Trigonal Rb2K2PCl from first principles

The starting structure is that of Rb2Te (Fm-3m), with Te replaced by equal parts of P and Cl and half of the Rb replaced by K in one ordered arrangement.

Method
GPAW relaxed the cell in PBE, with GPAW's PBE PAW data sets, plane waves to 500 eV, Gaussian smearing of 0.1 eV. A copy was also relaxed with the machine-learned potential PET-OMat-S.

Computing times, on virtual CPUs of a shared server
Method | k-points | One run
PBE (GPAW) | 8×8×8 | 4.9 min on 4 CPUs
PET-OMat-S | n/a | under 1 s on 1 CPU
One run is the wall time to compute the 6-atom cell from scratch, at fixed geometry with those k-points, plus any analysis of its bands, orbitals and charges, which differs between methods.

A machine-learned potential finds that this structure, once disturbed, distorts and gains at least 10 meV per atom. The density of states is a broadened average over interpolated bands, and can be 20% or more from the value at the Fermi level itself. The orbitals' densities at the program's own Fermi level add up to more than the PBE density of states. Two such values in three are over 10% too low, and some by half. The formation energy's elemental references include orthorhombic P.

Structure
The crystal is trigonal (R-3m). Its primitive cell in JSON:
{"lattice_angstrom": [[2.9258, 5.0676, 0.0], [-2.9258, 5.0676, 0.0], [0.0, -3.3784, 8.6626]], "species": ["P", "Cl", "K", "K", "Rb", "Rb"], "fractional": [[0.0, 0.0, 0.0], [0.5, 0.5, 0.5], [0.1181, 0.1181, 0.3544], [0.8819, 0.8819, 0.6456], [0.3653, 0.3653, 0.0958], [0.6347, 0.6347, 0.9042]]}

Properties
Formation energy (eV/atom): PBE gives −0.731, PET-OMat-S gives −0.755
Volume per atom (Å³): PBE gives 42.81, PET-OMat-S gives 43.45
Bulk modulus (GPa): PET-OMat-S gives 9
Density of states at E_F (states/eV per atom): PBE gives 0.20

It has no band gap in PBE, and the states at the Fermi level are mainly P p.

Stability
At 0 K, PET-OMat-S finds a vibration that is very soft or unstable.